Relaxed structures: SnGeSSe

Sheets with different numbers of (001) layers were taken from layered SnGeSSe, stacked as in the bulk. Indices refer to the conventional cell of the ordered crystal (P21/m). Each sheet stands free in vacuum, and its atoms and in-plane lattice relaxed.

A sheet of SnGeSSe (P21/m), 1 layer, relaxed in rev-vdW-DF2 (VASP):
8
Lattice="3.9852 0 0 0 4.3038 0 0 0 21.3224" pbc="T T F"
Se 2.989 2.083 6.57
Ge 0.996 3.832 6.576
S 0.996 4.127 8.981
Sn 2.989 1.618 9.282
Sn 0.996 2.493 12.04
S 2.989 4.289 12.341
Ge 2.989 0.28 14.746
Se 0.996 2.028 14.753

A sheet of SnGeSSe (P21/m), 2 layers, relaxed in rev-vdW-DF2 (VASP):
16
Lattice="3.984 0 0 0 4.2953 0 0 0 32.6187" pbc="T T F"
Se 2.988 2.144 6.562
Ge 0.996 3.893 6.575
S 0.996 4.18 8.983
Sn 2.988 1.684 9.278
Sn 0.996 2.563 12.025
S 2.988 0.042 12.386
Se 0.996 2.079 14.74
Ge 2.988 0.346 14.82
Ge 0.996 3.566 17.799
Se 2.988 1.833 17.879
S 0.996 3.87 20.232
Sn 2.988 1.349 20.594
Sn 0.996 2.228 23.341
S 2.988 4.028 23.636
Ge 2.988 0.019 26.044
Se 0.996 1.768 26.057
